Relaxed structures: YSeF

Films of YSeF with (10-10) faces were cut to different thicknesses. Each has the bulk's composition, and bare surfaces. Indices refer to the conventional cell of the ordered crystal (P63/mmc). The in-plane lattice was held at the bulk's, and all atoms relaxed.

YSeF (P63/mmc), relaxed in r2SCAN+D3(BJ):
{"group": "P6_3/mmc", "cell": {"a": 4.068, "c": 17.73}, "sites": [["F", "2b", 0, 0, 0.25], ["F", "2d", "1/3", "2/3", 0.75], ["Se", "4f", "1/3", "2/3", 0.0892], ["Y", "2a", 0, 0, 0], ["Y", "2c", "1/3", "2/3", 0.25]]}

The (10-10) surface of YSeF (P63/mmc), 3.5 Å film, relaxed in HSE06:
12
Lattice="4.0813 0 0 0 17.8261 0 0 0 15.3362" pbc="T T F"
F 0 13.37 6.07
F 2.041 4.457 6.644
Se 0 1.639 6.781
Se 0 7.274 6.781
Y 0 4.457 7.299
Y 2.041 0 7.668
Y 2.041 8.913 7.668
Y 0 13.37 8.037
Se 0 10.552 8.555
Se 0 16.187 8.555
F 2.041 13.37 8.692
F 0 4.457 9.266

The (10-10) surface of YSeF (P63/mmc), 3.5 Å film, relaxed in PBEsol:
12
Lattice="4.0462 0 0 0 17.6928 0 0 0 15.3362" pbc="T T F"
F 0 13.27 6.102
F 2.023 4.423 6.577
Se 0 1.629 6.773
Se 0 7.218 6.773
Y 0 4.423 7.269
Y 2.023 0 7.668
Y 2.023 8.846 7.668
Y 0 13.27 8.067
Se 0 10.475 8.563
Se 0 16.064 8.563
F 2.023 13.27 8.759
F 0 4.423 9.234

The (10-10) surface of YSeF (P63/mmc), 3.5 Å film, relaxed in r2SCAN:
12
Lattice="4.0823 0 0 0 17.8038 0 0 0 15.3362" pbc="T T F"
F 0 13.353 6.097
F 2.041 4.451 6.598
Se 0 1.638 6.767
Se 0 7.264 6.767
Y 0 4.451 7.265
Y 2.041 0 7.668
Y 2.041 8.902 7.668
Y 0 13.353 8.071
Se 0 10.54 8.569
Se 0 16.166 8.569
F 2.041 13.353 8.739
F 0 4.451 9.239

The (10-10) surface of YSeF (P63/mmc), 3.5 Å film, relaxed in r2SCAN+D3(BJ):
12
Lattice="4.068 0 0 0 17.7309 0 0 0 15.3362" pbc="T T F"
F 0 13.298 6.149
F 2.034 4.433 6.529
Se 0 1.62 6.728
Se 0 7.245 6.728
Y 0 4.433 7.212
Y 2.034 0 7.668
Y 2.034 8.865 7.668
Y 0 13.298 8.124
Se 0 10.486 8.609
Se 0 16.111 8.609
F 2.034 13.298 8.807
F 0 4.433 9.187

The (10-10) surface of YSeF (P63/mmc), 7.0 Å film, relaxed in HSE06:
24
Lattice="4.0813 0 0 0 17.8261 0 0 0 18.8405" pbc="T T F"
F 0 13.37 5.648
Se 0 1.777 6.388
Se 0 7.136 6.388
F 2.041 13.37 7.128
Y 0 4.457 7.237
F 2.041 4.457 7.543
Y 0 13.37 7.606
Y 2.041 0.461 7.756
Y 2.041 8.452 7.756
Se 0 10.386 8.478
Se 0 16.353 8.478
F 0 4.457 9.294
F 2.041 13.37 9.547
Se 2.041 1.473 10.363
Se 2.041 7.44 10.363
Y 0 9.374 11.084
Y 0 17.365 11.084
Y 2.041 4.457 11.234
F 0 13.37 11.297
Y 2.041 13.37 11.604
F 0 4.457 11.712
Se 2.041 10.69 12.452
Se 2.041 16.049 12.452
F 2.041 4.457 13.193

The (10-10) surface of YSeF (P63/mmc), 7.0 Å film, relaxed in PBEsol:
24
Lattice="4.0462 0 0 0 17.6928 0 0 0 18.8405" pbc="T T F"
F 0 13.27 5.681
Se 0 1.781 6.415
Se 0 7.065 6.415
F 2.023 13.27 7.1
Y 0 4.423 7.296
Y 0 13.27 7.641
F 2.023 4.423 7.706
Y 2.023 0.467 7.781
Y 2.023 8.379 7.781
Se 0 10.311 8.482
Se 0 16.228 8.482
F 0 4.423 9.355
F 2.023 13.27 9.485
Se 2.023 1.464 10.359
Se 2.023 7.382 10.359
Y 0 9.314 11.06
F 0 13.27 11.135
Y 0 17.225 11.06
Y 2.023 4.423 11.2
Y 2.023 13.27 11.544
F 0 4.423 11.74
Se 2.023 10.628 12.426
Se 2.023 15.912 12.426
F 2.023 4.423 13.16

The (10-10) surface of YSeF (P63/mmc), 7.0 Å film, relaxed in r2SCAN:
24
Lattice="4.0823 0 0 0 17.8038 0 0 0 18.8405" pbc="T T F"
F 0 13.353 5.667
Se 0 1.791 6.398
Se 0 7.111 6.398
F 2.041 13.353 7.104
Y 0 4.451 7.278
Y 0 13.353 7.635
F 2.041 4.451 7.672
Y 2.041 0.455 7.755
Y 2.041 8.447 7.755
Se 0 10.381 8.488
Se 0 16.324 8.488
F 0 4.451 9.346
F 2.041 13.353 9.495
Se 2.041 1.48 10.353
Se 2.041 7.422 10.353
Y 0 9.357 11.086
Y 0 17.349 11.086
Y 2.041 4.451 11.206
F 0 13.353 11.168
Y 2.041 13.353 11.562
F 0 4.451 11.736
Se 2.041 10.693 12.442
Se 2.041 16.013 12.442
F 2.041 4.451 13.174

The (10-10) surface of YSeF (P63/mmc), 7.0 Å film, relaxed in r2SCAN+D3(BJ):
24
Lattice="4.068 0 0 0 17.7309 0 0 0 18.8405" pbc="T T F"
F 0 13.298 5.666
Se 0 1.787 6.398
Se 0 7.079 6.398
F 2.034 13.298 7.09
Y 0 4.433 7.299
Y 0 13.298 7.636
F 2.034 4.433 7.721
Y 2.034 0.448 7.755
Y 2.034 8.417 7.755
Se 0 10.345 8.495
Se 0 16.251 8.495
F 0 4.433 9.368
F 2.034 13.298 9.473
Se 2.034 1.479 10.345
Se 2.034 7.386 10.345
Y 0 9.314 11.086
F 0 13.298 11.12
Y 0 17.283 11.086
Y 2.034 4.433 11.204
Y 2.034 13.298 11.542
F 0 4.433 11.751
Se 2.034 10.652 12.443
Se 2.034 15.944 12.443
F 2.034 4.433 13.174

The (10-10) surface of YSeF (P63/mmc), 10.5 Å film, relaxed in HSE06:
36
Lattice="4.0813 0 0 0 17.8261 0 0 0 22.3448" pbc="T T F"
F 0 13.37 5.834
Se 0 1.778 6.228
Se 0 7.135 6.228
Y 0 4.457 7.017
F 2.041 13.37 7.219
F 2.041 4.457 7.483
Y 2.041 0.388 7.592
Y 2.041 8.525 7.592
Y 0 13.37 7.805
Se 0 10.269 8.576
Se 0 16.47 8.576
F 0 4.457 9.123
F 2.041 13.37 9.547
Se 2.041 1.66 10.073
Se 2.041 7.253 10.073
Y 2.041 4.457 10.729
F 0 13.37 10.845
Y 0 0 11.172
Y 0 8.913 11.172
F 0 4.457 11.5
Y 2.041 13.37 11.616
Se 2.041 10.573 12.272
Se 2.041 16.166 12.272
F 2.041 4.457 12.798
F 0 13.37 13.222
Se 0 1.356 13.769
Se 0 7.557 13.769
Y 0 4.457 14.54
Y 2.041 9.301 14.753
Y 2.041 17.438 14.753
F 2.041 13.37 14.862
F 2.041 4.457 15.126
Y 0 13.37 15.327
Se 0 10.691 16.117
Se 0 16.048 16.117
F 0 4.457 16.51

The (10-10) surface of YSeF (P63/mmc), 10.5 Å film, relaxed in PBEsol:
36
Lattice="4.0462 0 0 0 17.6928 0 0 0 22.3448" pbc="T T F"
F 0 13.27 5.876
Se 0 1.78 6.297
Se 0 7.066 6.297
Y 0 4.423 7.115
F 2.023 13.27 7.215
Y 2.023 0.381 7.644
Y 2.023 8.466 7.644
F 2.023 4.423 7.652
Y 0 13.27 7.849
Se 0 10.204 8.619
Se 0 16.335 8.619
F 0 4.423 9.222
F 2.023 13.27 9.521
Se 2.023 1.656 10.088
Se 2.023 7.19 10.088
Y 2.023 4.423 10.753
F 0 13.27 10.773
Y 0 0 11.172
Y 0 8.846 11.172
F 0 4.423 11.572
Y 2.023 13.27 11.592
Se 2.023 10.503 12.257
Se 2.023 16.036 12.257
F 2.023 4.423 12.824
F 0 13.27 13.122
Se 0 1.358 13.726
Se 0 7.489 13.726
Y 0 4.423 14.495
Y 2.023 9.227 14.701
F 2.023 13.27 14.693
Y 2.023 17.312 14.701
F 2.023 4.423 15.13
Y 0 13.27 15.23
Se 0 10.627 16.048
Se 0 15.912 16.048
F 0 4.423 16.469

The (10-10) surface of YSeF (P63/mmc), 10.5 Å film, relaxed in r2SCAN:
36
Lattice="4.0823 0 0 0 17.8038 0 0 0 22.3448" pbc="T T F"
F 0 13.353 5.865
Se 0 1.793 6.254
Se 0 7.109 6.254
Y 0 4.451 7.079
F 2.041 13.353 7.22
Y 2.041 0.374 7.598
F 2.041 4.451 7.612
Y 2.041 8.528 7.598
Y 0 13.353 7.846
Se 0 10.272 8.587
Se 0 16.434 8.587
F 0 4.451 9.196
F 2.041 13.353 9.532
Se 2.041 1.662 10.07
Se 2.041 7.24 10.07
Y 2.041 4.451 10.736
F 0 13.353 10.788
Y 0 0 11.172
Y 0 8.902 11.172
F 0 4.451 11.557
Y 2.041 13.353 11.609
Se 2.041 10.564 12.275
Se 2.041 16.142 12.275
F 2.041 4.451 12.813
F 0 13.353 13.149
Se 0 1.37 13.758
Se 0 7.532 13.758
Y 0 4.451 14.498
Y 2.041 9.276 14.747
F 2.041 13.353 14.733
Y 2.041 17.43 14.747
F 2.041 4.451 15.125
Y 0 13.353 15.265
Se 0 10.695 16.091
Se 0 16.011 16.091
F 0 4.451 16.48

The (10-10) surface of YSeF (P63/mmc), 10.5 Å film, relaxed in r2SCAN+D3(BJ):
36
Lattice="4.068 0 0 0 17.7309 0 0 0 22.3448" pbc="T T F"
F 0 13.298 5.876
Se 0 1.783 6.266
Se 0 7.082 6.266
Y 0 4.433 7.1
F 2.034 13.298 7.221
Y 2.034 0.36 7.607
Y 2.034 8.506 7.607
F 2.034 4.433 7.651
Y 0 13.298 7.861
Se 0 10.243 8.605
Se 0 16.354 8.605
F 0 4.433 9.216
F 2.034 13.298 9.528
Se 2.034 1.657 10.068
Se 2.034 7.209 10.068
Y 2.034 4.433 10.739
F 0 13.298 10.774
Y 0 0 11.172
Y 0 8.865 11.172
F 0 4.433 11.571
Y 2.034 13.298 11.606
Se 2.034 10.522 12.277
Se 2.034 16.074 12.277
F 2.034 4.433 12.817
F 0 13.298 13.128
Se 0 1.377 13.74
Se 0 7.488 13.74
Y 0 4.433 14.484
Y 2.034 9.225 14.738
F 2.034 13.298 14.694
Y 2.034 17.371 14.738
F 2.034 4.433 15.124
Y 0 13.298 15.245
Se 0 10.649 16.078
Se 0 15.947 16.078
F 0 4.433 16.469
